Crystal record: LaCu5F8 (I-4m2)

This crystal was modelled from LaAg5F8 (I-4m2) by replacing Ag by Cu.

Method
The geometry is from HSE06 (our DFT code, 420 eV cutoff) under symmetry constraints. Single-point runs followed with r2SCAN+rVV10+SOC (our DFT code). Values from r2SCAN (our DFT code) follow a separate relaxation.

Computing times, on virtual CPUs of a shared Intel Xeon server
Method | k-points | One run
HSE06 (our DFT code) | 3×3×3 | 2.7 min on 2 CPUs
r2SCAN (our DFT code) | 5×5×5 | 2.5 min on 1 CPU
r2SCAN+rVV10+SOC (our DFT code) | 5×5×5 | 4.5 min on 2 CPUs
r2SCANh+SOC (our DFT code) | 3×3×3 | 5.9 min on 16 CPUs
One run is the wall time to compute the 14-atom cell from scratch, at fixed geometry with those k-points, plus any analysis of its bands, orbitals and charges, which differs between methods. Semilocal runs correct the energies, forces and stresses of HSE06 (our DFT code) and r2SCANh+SOC (our DFT code) for a coarse k-mesh, and a single run's time leaves them out.

The cell's proportions changed by 22% as it relaxed. A machine-learned potential finds that this structure, once disturbed, distorts and gains at least 34 meV per atom. The HSE06 k-mesh is coarse, which can put its gap about 0.05 eV off.

Structure
data_LaCu5F8
_symmetry_space_group_name_H-M 'I-4m2'
_symmetry_Int_Tables_number 119
_cell_length_a 8.214
_cell_length_b 8.214
_cell_length_c 6.516
_cell_angle_alpha 90
_cell_angle_beta 90
_cell_angle_gamma 90
loop_
_atom_site_label
_atom_site_fract_x
_atom_site_fract_y
_atom_site_fract_z
F1 0 0.2551 0.4341
F2 0.2597 0 0.0013
Cu1 0 0 0
Cu2 0.2565 0 0.2843
La1 0 0.5 0.25

Properties
Property | Method and value
Band gap (eV) | HSE06 gives 3.07, r2SCAN gives 1.04, r2SCAN+rVV10+SOC gives 1.13
Formation energy (eV/atom) | HSE06 gives −2.023, r2SCAN gives −2.021
Volume per atom (Å³) | HSE06 gives 15.70, r2SCAN gives 14.68
Harmonic-mean electron mass (m_e) | r2SCAN gives 1.168
Highest TO phonon at Γ (cm⁻¹) | HSE06 gives 527, r2SCAN gives 528

In Quantum ESPRESSO, PBEsol gives a volume per atom of 14.66 Å³ (while in our DFT code it gives 15.04 Å³).

Stability
At 0 K, HSE06 finds it unstable, with imaginary vibration at the zone centre (down to 59i cm⁻¹).